Hf2ZrNbO8 (P-42m)

Hf2ZrNbO8 was modelled from HfZrO4 (Pban; itself made from HfO2 by substitution) by replacing 50% of the Zr by Ti in an ordered pattern, then replacing Ti by Nb.

Method
VASP relaxed the cell in PBE, with PBE PAW potentials (O, Zr_sv, Nb_sv, Hf_pv), a 520 eV cutoff, Gaussian smearing of 0.1 eV. A copy was also relaxed with the machine-learned potential SevenNet-0.

Computing times, on virtual CPUs of a shared server
Method | k-points | One run
PBE (VASP) | 6×6×6 | 3.2 min on 4 CPUs
SevenNet-0 | n/a | under 1 s on 1 CPU
One run is the wall time to compute the 12-atom cell from scratch, at fixed geometry with those k-points, plus any analysis of its bands, orbitals and charges, which differs between methods.

Properties
Formation energy (eV/atom): PBE gives −3.184, SevenNet-0 gives −3.163
Volume per atom (Å³): PBE gives 11.19, SevenNet-0 gives 11.30
Bulk modulus (GPa): SevenNet-0 gives 168

It has no band gap in PBE, and the states at the Fermi level are mainly Nb d.

Stability
At 0 K, SevenNet-0 finds no imaginary vibration at the zone centre.

Structure
The crystal is tetragonal (P-42m). Its primitive cell in extended XYZ format, in Å:
12
Lattice="-5.0894 0 0 0 -5.0894 0 0 0 5.1863" pbc="T T T"
O -3.887 -1.342 1.566
O -1.365 -1.18 1.022
O -1.202 -3.747 1.566
O -3.725 -3.909 1.022
O -1.202 -1.342 3.62
O -3.725 -1.18 4.164
O -3.887 -3.747 3.62
O -1.365 -3.909 4.164
Nb 0 -2.545 2.593
Zr -2.545 0 2.593
Hf 0 0 0
Hf -2.545 -2.545 0